Relaxed structures: GeO2

Biaxial strain was applied to GeO2 in the (001) plane. Positive strain is tensile. The atoms and the rest of the lattice relaxed, so that the only stress is the imposed one.

GeO2 (P42/mnm), -2% biaxial strain in the (001) plane, relaxed in PBEsol (GPAW):
{"group": "P4_2/mnm", "cell": {"a": 4.346, "c": 2.933}, "sites": [["Ge", "2a", 0, 0, 0], ["O", "4f", 0.1947, 0.8053, 0.5]]}

GeO2 (P42/mnm), -1% biaxial strain in the (001) plane, relaxed in PBEsol (GPAW):
{"group": "P4_2/mnm", "cell": {"a": 4.391, "c": 2.912}, "sites": [["Ge", "2a", 0, 0, 0], ["O", "4f", 0.1944, 0.8056, 0.5]]}

GeO2 (P42/mnm), +1% biaxial strain in the (001) plane, relaxed in PBEsol (GPAW):
{"group": "P4_2/mnm", "cell": {"a": 4.479, "c": 2.876}, "sites": [["Ge", "2a", 0, 0, 0], ["O", "4f", 0.1933, 0.8067, 0.5]]}

GeO2 (P42/mnm), +2% biaxial strain in the (001) plane, relaxed in PBEsol (GPAW):
{"group": "P4_2/mnm", "cell": {"a": 4.524, "c": 2.86}, "sites": [["Ge", "2a", 0, 0, 0], ["O", "4f", 0.1925, 0.8075, 0.5]]}

GeO2 (P42/mnm), +2% biaxial strain in the (001) plane, other dimensions held, relaxed in PBEsol (GPAW):
{"group": "P4_2/mnm", "cell": {"a": 4.524, "c": 2.893}, "sites": [["Ge", "2a", 0, 0, 0], ["O", "4f", 0.1922, 0.8078, 0.5]]}
